Magnetic moments of Hf2Ni21C6 (Fm-3m)

The starting structure is that of Hf2Co21B6 (Fm-3m), with Co replaced by Ni, and B replaced by C.

Method
VASP relaxed the atoms and the lattice in PBE, with PBE PAW potentials (C, Ni_pv, Hf_pv), a 520 eV cutoff, Gaussian smearing of 0.1 eV and 5×5×5 k-points along the computed cell's own vectors. The spins are collinear and spin–orbit coupling is left out, so no moment has an orbital part. An atom's moment is the part within a sphere round it, so the atoms' moments needn't add up to the cell's.

Computing times, on virtual CPUs of a shared Intel Xeon server
Method | k-points | Work | Runs | Total CPU time
PBE (VASP) | 5×5×5 | 1 cell of 29 atoms, relaxed | 2 | 87 min
A total includes any relaxation, mostly from another method's geometry, and further runs for band edges, spin states, other properties or references, whose cells and meshes can differ.

The PBE formation energy is against the pure elements, each relaxed by the same method, and has no fitted corrections. In a test on known compounds, such values lay typically 0.05 eV per atom from measured enthalpies, and over 0.18 in one case of ten. It doesn't show whether the crystal is stable against other compounds.

Results
Net spin moment of the 29-atom cell: PBE gives 0.00 μB
Formation energy: PBE gives −0.028 eV/atom
Volume: PBE gives 9.89 Å³ per atom

In PBE the state given has no atom with a moment of 0.1 μB or more, and no gap or one of under 0.1 eV. Its spins started with sizes of 1.5 μB on Ni. The crystal was relaxed from a start with parallel spins. No antiparallel start was tried, and one might keep its moments. The relaxation kept the symmetry of the atoms and their starting spins. Any distortions of under 0.02 Å were then averaged out.

Structure
The crystal is cubic, Fm-3m (No. 225), with a = 10.468 Å. These and the sites are of the conventional cell, and the computed one has 29 atoms.

Element | Site | Position | Spin moment in PBE (μB)
C | 24e | 0, 0, 0.2644 | 0.00
Ni | 4a | 0, 0, 0 | 0.00
Ni | 32f | 0.1134, 0.1134, 0.3866 | 0.00
Ni | 48h | 0, 0.1696, 0.1696 | 0.00
Hf | 8c | 1/4, 1/4, 1/4 | 0.00